Relaxed structures: Al2AsSb

The amount of Si in Al2AsSb was varied, by putting it in place of one As atom in cells of 32 and 16 atoms. In each cell the atoms and the lattice relaxed.

Si substituting for As in Al2AsSb (F-43m), 12.5% Si, relaxed in PBEsol (VASP):
32
Lattice="-4.1684 4.1684 -5.8949 4.1935 -4.1846 -5.9243 -8.4274 -8.4185 0.0063" pbc="T T T"
Al -8.294 -6.44 -10.324
Al 0.121 -2.001 -10.343
As -4.216 -8.414 -8.853
Sb -4.185 -4.223 -8.869
As -4.16 -0.034 -8.851
As 0.007 -0.014 -8.857
Al -6.319 -8.415 -7.531
Al -6.306 -4.21 -7.36
Al 2.086 -4.202 -7.393
Al -2.077 -0.02 -7.388
Al -10.489 -4.236 -7.23
Al -2.1 -4.223 -7.247
Sb -6.32 -10.488 -5.895
As -2.139 -10.49 -5.916
Sb -6.302 -6.354 -5.883
As -2.121 -6.326 -5.921
Sb -6.281 -2.08 -5.872
As -2.091 -2.103 -5.924
Sb -6.271 2.02 -5.874
As -2.077 2.072 -5.909
Al -8.503 -6.222 -4.42
Al -4.093 -6.162 -4.41
Al -0.121 -6.202 -4.449
Al -4.063 -2.259 -4.396
Al -8.495 -2.238 -4.418
Al -0.097 -2.208 -4.44
Sb -8.406 -8.425 -2.961
Sb -4.252 -8.404 -2.984
Sb -4.224 -0.026 -2.98
Si -4.241 -4.229 -2.939
Al -2.137 -4.185 -1.672
Al -6.269 -4.219 -1.498

Si substituting for As in Al2AsSb (F-43m), 25% Si, relaxed in PBEsol (VASP):
{"group": "R3m", "cell": {"a": 8.363, "c": 20.568}, "sites": [["Al", "3a", 0, 0, 0.1231], ["Al", "3a", 0, 0, 0.6275], ["Al", "9b", 0.0176, 0.5088, 0.6209], ["Al", "9b", 0.1798, 0.3595, 0.4628], ["As", "9b", 0.003, 0.5015, 0.25], ["Sb", "3a", 0, 0, 0.2505], ["Sb", "9b", 0.1712, 0.3425, 0.0832], ["Si", "3a", 0, 0, 0.7478]]}
